Relaxed structures: KAgF6

Hydrostatic pressure was applied to KAgF6. The atoms and the lattice relaxed at each pressure.

KAgF6 (R-3m), relaxed in r2SCAN (our DFT code) (doubtful: two programs disagree under PBEsol):
{"group": "R-3m", "cell": {"a": 7.581, "c": 7.164}, "sites": [["Ag", "3b", 0, 0, 0.5], ["F", "18h", 0.1028, 0.5514, 0.3251], ["K", "3a", 0, 0, 0]]}

KAgF6 (R-3m), relaxed in LDA (our DFT code):
{"group": "R-3m", "cell": {"a": 7.314, "c": 6.909}, "sites": [["Ag", "3b", 0, 0, 0.5], ["F", "18h", 0.0975, 0.5487, 0.3305], ["K", "3a", 0, 0, 0]]}

KAgF6 (R-3m), relaxed in r2SCAN+D4 (our DFT code):
{"group": "R-3m", "cell": {"a": 7.533, "c": 7.123}, "sites": [["Ag", "3b", 0, 0, 0.5], ["F", "18h", 0.1016, 0.5508, 0.326], ["K", "3a", 0, 0, 0]]}

KAgF6 (R-3m), relaxed in SCAN+rVV10 (VASP):
{"group": "R-3m", "cell": {"a": 7.429, "c": 7.03}, "sites": [["Ag", "3b", 0, 0, 0.5], ["F", "18h", 0.0984, 0.5492, 0.3281], ["K", "3a", 0, 0, 0]]}

KAgF6 (R-3m), at 1.5 GPa, relaxed in PBEsol (VASP) (doubtful: two programs disagree under PBEsol):
{"group": "R-3m", "cell": {"a": 7.452, "c": 7.038}, "sites": [["Ag", "3b", 0, 0, 0.5], ["F", "18h", 0.0993, 0.5496, 0.3286], ["K", "3a", 0, 0, 0]]}

KAgF6 (R-3m), at 1.5 GPa, relaxed in LDA (our DFT code):
{"group": "R-3m", "cell": {"a": 7.218, "c": 6.815}, "sites": [["Ag", "3b", 0, 0, 0.5], ["F", "18h", 0.0948, 0.5474, 0.3327], ["K", "3a", 0, 0, 0]]}

KAgF6 (R-3m), at 1.5 GPa, relaxed in SCAN+rVV10 (VASP):
{"group": "R-3m", "cell": {"a": 7.32, "c": 6.937}, "sites": [["Ag", "3b", 0, 0, 0.5], ["F", "18h", 0.0956, 0.5478, 0.3303], ["K", "3a", 0, 0, 0]]}

KAgF6 (R-3m), at 3 GPa, relaxed in r2SCAN (our DFT code) (doubtful: two programs disagree under PBEsol):
{"group": "R-3m", "cell": {"a": 7.337, "c": 6.939}, "sites": [["Ag", "3b", 0, 0, 0.5], ["F", "18h", 0.0964, 0.5482, 0.3301], ["K", "3a", 0, 0, 0]]}

KAgF6 (R-3m), at 3 GPa, relaxed in PBEsol (VASP) (doubtful: two programs disagree under PBEsol):
{"group": "R-3m", "cell": {"a": 7.343, "c": 6.933}, "sites": [["Ag", "3b", 0, 0, 0.5], ["F", "18h", 0.0963, 0.5482, 0.331], ["K", "3a", 0, 0, 0]]}

KAgF6 (R-3m), at 3 GPa, relaxed in LDA (our DFT code):
{"group": "R-3m", "cell": {"a": 7.145, "c": 6.743}, "sites": [["Ag", "3b", 0, 0, 0.5], ["F", "18h", 0.0928, 0.5464, 0.3344], ["K", "3a", 0, 0, 0]]}

KAgF6 (R-3m), at 3 GPa, relaxed in SCAN+rVV10 (VASP):
{"group": "R-3m", "cell": {"a": 7.241, "c": 6.855}, "sites": [["Ag", "3b", 0, 0, 0.5], ["F", "18h", 0.0936, 0.5468, 0.3323], ["K", "3a", 0, 0, 0]]}

KAgF6 (R-3m), at 4.5 GPa, relaxed in r2SCAN (our DFT code) (doubtful: two programs disagree under PBEsol):
{"group": "R-3m", "cell": {"a": 7.261, "c": 6.864}, "sites": [["Ag", "3b", 0, 0, 0.5], ["F", "18h", 0.0944, 0.5472, 0.3317], ["K", "3a", 0, 0, 0]]}

KAgF6 (R-3m), at 4.5 GPa, relaxed in PBEsol (VASP) (doubtful: two programs disagree under PBEsol):
{"group": "R-3m", "cell": {"a": 7.26, "c": 6.852}, "sites": [["Ag", "3b", 0, 0, 0.5], ["F", "18h", 0.0941, 0.5471, 0.3329], ["K", "3a", 0, 0, 0]]}

KAgF6 (R-3m), at 4.5 GPa, relaxed in LDA (our DFT code):
{"group": "R-3m", "cell": {"a": 7.086, "c": 6.684}, "sites": [["Ag", "3b", 0, 0, 0.5], ["F", "18h", 0.0912, 0.5456, 0.3357], ["K", "3a", 0, 0, 0]]}

KAgF6 (R-3m), at 4.5 GPa, relaxed in SCAN+rVV10 (VASP):
{"group": "R-3m", "cell": {"a": 7.182, "c": 6.785}, "sites": [["Ag", "3b", 0, 0, 0.5], ["F", "18h", 0.092, 0.546, 0.3337], ["K", "3a", 0, 0, 0]]}

KAgF6 (R-3m), at 6 GPa, relaxed in r2SCAN (our DFT code):
{"group": "R-3m", "cell": {"a": 7.198, "c": 6.801}, "sites": [["Ag", "3b", 0, 0, 0.5], ["F", "18h", 0.0928, 0.5464, 0.3331], ["K", "3a", 0, 0, 0]]}

KAgF6 (R-3m), at 6 GPa, relaxed in PBEsol (VASP):
{"group": "R-3m", "cell": {"a": 7.193, "c": 6.783}, "sites": [["Ag", "3b", 0, 0, 0.5], ["F", "18h", 0.0924, 0.5462, 0.3345], ["K", "3a", 0, 0, 0]]}

KAgF6 (R-3m), at 6 GPa, relaxed in LDA (our DFT code):
{"group": "R-3m", "cell": {"a": 7.035, "c": 6.633}, "sites": [["Ag", "3b", 0, 0, 0.5], ["F", "18h", 0.0899, 0.5449, 0.3369], ["K", "3a", 0, 0, 0]]}

KAgF6 (R-3m), at 6 GPa, relaxed in r2SCAN+D4 (our DFT code):
{"group": "R-3m", "cell": {"a": 7.178, "c": 6.779}, "sites": [["Ag", "3b", 0, 0, 0.5], ["F", "18h", 0.0923, 0.5461, 0.3336], ["K", "3a", 0, 0, 0]]}

KAgF6 (R-3m), at 6 GPa, relaxed in SCAN+rVV10 (VASP):
{"group": "R-3m", "cell": {"a": 7.132, "c": 6.729}, "sites": [["Ag", "3b", 0, 0, 0.5], ["F", "18h", 0.0907, 0.5454, 0.3349], ["K", "3a", 0, 0, 0]]}
